CrWB4 (P6/mmm)

This crystal was modelled from CrB2 (P6/mmm) by making a 2 + 2 superlattice of Cr and Mn (0001) planes, then replacing Mn by W.

We optimised the atoms and lattice with plane-wave PBEsol in our DFT code, keeping the symmetry. We then ran r2SCAN+SOC (VASP) on the result. For comparison we relaxed it with the hybrid HSEsol (our DFT code) and the machine-learned potential PET-OMat-S.

Computing times, on virtual CPUs of a shared AMD EPYC server
Method | k-points | One run
PBEsol (our DFT code) | 11×11×3 | 28 s on 1 CPU
r2SCAN+SOC (VASP) | 11×11×3 | not given
r2SCAN (GPAW) | 11×11×3 | not given
MS-PBEl (VASP) | 11×11×3 | not given
HSEsol (our DFT code) | 10×10×3 | 40 s on 6 CPUs
PET-OMat-S | n/a | under 1 s on 1 CPU
PBEsol+DMFT (w2dynamics) | 20×20×4 | not given
One run is the wall time to compute the 12-atom cell from scratch, at fixed geometry with those k-points, plus any analysis of its bands, orbitals and charges, which differs between methods. DMFT's k-points and times are for primitive cells, which can have fewer atoms, and one run covers its bands and all the iterations of its loop.

A machine-learned potential finds that this structure, once disturbed, distorts and gains at least 7 meV per atom. HSEsol tends to make a metal's bands too wide and its moments too large, so a GGA is often nearer to measurement. HSEsol is HSE06's screened hybrid on PBEsol in place of PBE. The density of states is a broadened average over interpolated bands, and can be 20% or more from the value at the Fermi level itself. Bulk CrWB4 was computed with parallel spins. At its relaxed geometry under PBEsol, the lower of two antiparallel starts ends within 15 meV per magnetic atom, so the true order is left open.

Hexagonal, P6/mmm (No. 191), with a = 2.996 Å, c = 12.467 Å
B 2c (1/3, 2/3, 0), 4h (1/3, 2/3, 0.2652), 2d (1/3, 2/3, 1/2)
W 2e (0, 0, 0.1335)
Cr 2e (0, 0, 0.3814)

Formation energy (eV/atom): PBEsol gives −0.261, PET-OMat-S gives −0.214
Spin moment per atom (μB): PBEsol gives 0.21, HSEsol gives 0.41, r2SCAN+SOC gives 0.36
Volume per atom (Å³): PBEsol gives 8.07, PET-OMat-S gives 8.24
Density of states within 0.4 eV of E_F (states/eV per atom): PBEsol gives 0.57, HSEsol gives 0.24, r2SCAN+SOC gives 0.35
Highest phonon at Γ (cm⁻¹): PBEsol gives 896, PET-OMat-S gives 885

It has no band gap in PBEsol, and the states at the Fermi level are mainly Cr d and W d. It has none in HSEsol either. The hybrid HSE06 in our DFT code has no result, as its electronic state failed the program's own checks. Dynamical mean-field theory (PBEsol+DMFT in w2dynamics; U = 4.5 eV and J = 0.7 eV on Cr d) describes the paramagnet at 600 K. Such results depend on U and J. The paramagnet is a metal whose quasiparticles are damped, so its mass enhancement is rough. It has a mass enhancement of 2.3 and unscreened d moments of up to 1.2 μB.

At 0 K, PBEsol finds it unstable, with imaginary vibration at the zone centre (down to 46i cm⁻¹).